Relaxed structures: MoTe2

In MoTe2, one Te atom in 16 was replaced by Cl or I. All runs used one cell of 24 atoms, in which the atoms and the lattice relaxed.

Cl substituting for Te in MoTe2 (P63/mmc), 1 in 16, relaxed in rev-vdW-DF2 (VASP):
{"group": "P3m1", "cell": {"a": 7.016, "c": 14.075}, "sites": [["Cl", "1a", 0, 0, 0.6196], ["Mo", "1a", 0, 0, 0.2506], ["Mo", "1c", "2/3", "1/3", 0.7476], ["Mo", "3d", 0.1416, 0.2833, 0.747], ["Mo", "3d", 0.5006, 0.0013, 0.2517], ["Te", "1a", 0, 0, 0.8964], ["Te", "1c", "2/3", "1/3", 0.1208], ["Te", "1c", "2/3", "1/3", 0.3819], ["Te", "3d", 0.0059, 0.503, 0.6222], ["Te", "3d", 0.0107, 0.5053, 0.8705], ["Te", "3d", 0.1662, 0.3324, 0.3809], ["Te", "3d", 0.1675, 0.3351, 0.122]]}

I substituting for Te in MoTe2 (P63/mmc), 1 in 16, relaxed in rev-vdW-DF2 (VASP):
{"group": "P3m1", "cell": {"a": 7.071, "c": 14.013}, "sites": [["I", "1a", 0, 0, 0.6182], ["Mo", "1a", 0, 0, 0.2502], ["Mo", "1c", "2/3", "1/3", 0.7505], ["Mo", "3d", 0.0001, 0.5001, 0.2503], ["Mo", "3d", 0.1689, 0.3378, 0.7499], ["Te", "1a", 0, 0, 0.8788], ["Te", "1c", "2/3", "1/3", 0.1206], ["Te", "1c", "2/3", "1/3", 0.3799], ["Te", "3d", 0.0013, 0.5007, 0.8804], ["Te", "3d", 0.1667, 0.3333, 0.3798], ["Te", "3d", 0.1667, 0.3335, 0.1206], ["Te", "3d", 0.5006, 0.0012, 0.6196]]}
